Relaxed structures: Ca2Ta2O7

In Ca2Ta2O7, one Ca atom in 8 was replaced by Fe, Pt or Au. All runs used one cell of 44 atoms, in which the atoms and the lattice relaxed.

Fe substituting for Ca in Ca2Ta2O7 (Fd-3m), 1 in 8, spin-polarized, relaxed in r2SCAN (VASP):
{"group": "P2/m", "cell": {"a": 7.352, "b": 7.393, "c": 10.435, "beta": 90.7}, "sites": [["Ca", "1a", 0, 0, 0], ["Ca", "1f", 0, 0.5, 0.5], ["Ca", "1h", 0.5, 0.5, 0.5], ["Ca", "4o", 0.2606, 0.2516, 0.7538], ["Fe", "1d", 0.5, 0, 0], ["O", "2m", 0.2346, 0, 0.1894], ["O", "2m", 0.2517, 0, 0.5708], ["O", "2m", 0.2833, 0, 0.8958], ["O", "2n", 0.2449, 0.5, 0.3202], ["O", "2n", 0.2495, 0.5, 0.9318], ["O", "2n", 0.2539, 0.5, 0.6294], ["O", "4o", 0.0517, 0.3051, 0.1245], ["O", "4o", 0.0547, 0.1935, 0.3759], ["O", "4o", 0.4388, 0.3117, 0.1273], ["O", "4o", 0.4421, 0.1928, 0.3753], ["Ta", "1b", 0, 0.5, 0], ["Ta", "1c", 0, 0, 0.5], ["Ta", "1e", 0.5, 0.5, 0], ["Ta", "1g", 0.5, 0, 0.5], ["Ta", "4o", 0.2472, 0.2504, 0.2504]]}

Fe substituting for Ca in Ca2Ta2O7 (Fd-3m), 1 in 8, spin-polarized, relaxed in PBEsol (VASP):
{"group": "P2/m", "cell": {"a": 7.33, "b": 7.375, "c": 10.408, "beta": 90.76}, "sites": [["Ca", "1a", 0, 0, 0], ["Ca", "1f", 0, 0.5, 0.5], ["Ca", "1h", 0.5, 0.5, 0.5], ["Ca", "4o", 0.2625, 0.2527, 0.7538], ["Fe", "1d", 0.5, 0, 0], ["O", "2m", 0.2332, 0, 0.1897], ["O", "2m", 0.2518, 0, 0.5712], ["O", "2m", 0.2845, 0, 0.8969], ["O", "2n", 0.2446, 0.5, 0.3212], ["O", "2n", 0.2494, 0.5, 0.931], ["O", "2n", 0.2544, 0.5, 0.6297], ["O", "4o", 0.0509, 0.3045, 0.1244], ["O", "4o", 0.054, 0.1942, 0.376], ["O", "4o", 0.4389, 0.3116, 0.1275], ["O", "4o", 0.4427, 0.1934, 0.3753], ["Ta", "1b", 0, 0.5, 0], ["Ta", "1c", 0, 0, 0.5], ["Ta", "1e", 0.5, 0.5, 0], ["Ta", "1g", 0.5, 0, 0.5], ["Ta", "4o", 0.2467, 0.2505, 0.2506]]}

Pt substituting for Ca in Ca2Ta2O7 (Fd-3m), 1 in 8, spin-polarized, relaxed in r2SCAN (VASP):
{"group": "P2/m", "cell": {"a": 7.359, "b": 7.425, "c": 10.459, "beta": 90.94}, "sites": [["Ca", "1a", 0, 0, 0], ["Ca", "1f", 0, 0.5, 0.5], ["Ca", "1h", 0.5, 0.5, 0.5], ["Ca", "4o", 0.2609, 0.2545, 0.7514], ["O", "2m", 0.2252, 0, 0.1944], ["O", "2m", 0.2521, 0, 0.5704], ["O", "2m", 0.2742, 0, 0.8912], ["O", "2n", 0.2421, 0.5, 0.3217], ["O", "2n", 0.2492, 0.5, 0.9317], ["O", "2n", 0.2547, 0.5, 0.6286], ["O", "4o", 0.052, 0.3058, 0.1242], ["O", "4o", 0.0532, 0.1944, 0.3767], ["O", "4o", 0.4376, 0.3172, 0.1304], ["O", "4o", 0.4418, 0.1924, 0.3756], ["Pt", "1d", 0.5, 0, 0], ["Ta", "1b", 0, 0.5, 0], ["Ta", "1c", 0, 0, 0.5], ["Ta", "1e", 0.5, 0.5, 0], ["Ta", "1g", 0.5, 0, 0.5], ["Ta", "4o", 0.2457, 0.2508, 0.2514]]}

Pt substituting for Ca in Ca2Ta2O7 (Fd-3m), 1 in 8, spin-polarized, relaxed in PBEsol (VASP):
{"group": "P2/m", "cell": {"a": 7.334, "b": 7.407, "c": 10.431, "beta": 90.95}, "sites": [["Ca", "1a", 0, 0, 0], ["Ca", "1f", 0, 0.5, 0.5], ["Ca", "1h", 0.5, 0.5, 0.5], ["Ca", "4o", 0.2631, 0.2552, 0.7515], ["O", "2m", 0.2275, 0, 0.1933], ["O", "2m", 0.2521, 0, 0.5708], ["O", "2m", 0.2748, 0, 0.8917], ["O", "2n", 0.2421, 0.5, 0.3226], ["O", "2n", 0.2491, 0.5, 0.931], ["O", "2n", 0.2549, 0.5, 0.6289], ["O", "4o", 0.0514, 0.3053, 0.1241], ["O", "4o", 0.0528, 0.1945, 0.3765], ["O", "4o", 0.4383, 0.3177, 0.131], ["O", "4o", 0.4425, 0.1931, 0.3756], ["Pt", "1d", 0.5, 0, 0], ["Ta", "1b", 0, 0.5, 0], ["Ta", "1c", 0, 0, 0.5], ["Ta", "1e", 0.5, 0.5, 0], ["Ta", "1g", 0.5, 0, 0.5], ["Ta", "4o", 0.2456, 0.251, 0.2514]]}

Au substituting for Ca in Ca2Ta2O7 (Fd-3m), 1 in 8, spin-polarized, relaxed in r2SCAN (VASP):
{"group": "P2/m", "cell": {"a": 7.363, "b": 7.42, "c": 10.458, "beta": 90.72}, "sites": [["Au", "1d", 0.5, 0, 0], ["Ca", "1a", 0, 0, 0], ["Ca", "1f", 0, 0.5, 0.5], ["Ca", "1h", 0.5, 0.5, 0.5], ["Ca", "4o", 0.2598, 0.2532, 0.7515], ["O", "2m", 0.2337, 0, 0.1905], ["O", "2m", 0.2515, 0, 0.5695], ["O", "2m", 0.2684, 0, 0.8859], ["O", "2n", 0.2439, 0.5, 0.3208], ["O", "2n", 0.2493, 0.5, 0.9321], ["O", "2n", 0.2536, 0.5, 0.6277], ["O", "4o", 0.0534, 0.3063, 0.1244], ["O", "4o", 0.0544, 0.1933, 0.3759], ["O", "4o", 0.439, 0.3157, 0.1296], ["O", "4o", 0.4419, 0.1925, 0.3755], ["Ta", "1b", 0, 0.5, 0], ["Ta", "1c", 0, 0, 0.5], ["Ta", "1e", 0.5, 0.5, 0], ["Ta", "1g", 0.5, 0, 0.5], ["Ta", "4o", 0.2467, 0.2508, 0.2511]]}

Au substituting for Ca in Ca2Ta2O7 (Fd-3m), 1 in 8, spin-polarized, relaxed in PBEsol (VASP):
{"group": "P2/m", "cell": {"a": 7.341, "b": 7.402, "c": 10.433, "beta": 90.83}, "sites": [["Au", "1d", 0.5, 0, 0], ["Ca", "1a", 0, 0, 0], ["Ca", "1f", 0, 0.5, 0.5], ["Ca", "1h", 0.5, 0.5, 0.5], ["Ca", "4o", 0.2617, 0.2541, 0.7516], ["O", "2m", 0.231, 0, 0.1922], ["O", "2m", 0.2518, 0, 0.57], ["O", "2m", 0.2694, 0, 0.8871], ["O", "2n", 0.243, 0.5, 0.3224], ["O", "2n", 0.2492, 0.5, 0.9312], ["O", "2n", 0.2543, 0.5, 0.6283], ["O", "4o", 0.0526, 0.3057, 0.1243], ["O", "4o", 0.0533, 0.1942, 0.3762], ["O", "4o", 0.4388, 0.3164, 0.1302], ["O", "4o", 0.4426, 0.1931, 0.3756], ["Ta", "1b", 0, 0.5, 0], ["Ta", "1c", 0, 0, 0.5], ["Ta", "1e", 0.5, 0.5, 0], ["Ta", "1g", 0.5, 0, 0.5], ["Ta", "4o", 0.2461, 0.251, 0.2514]]}
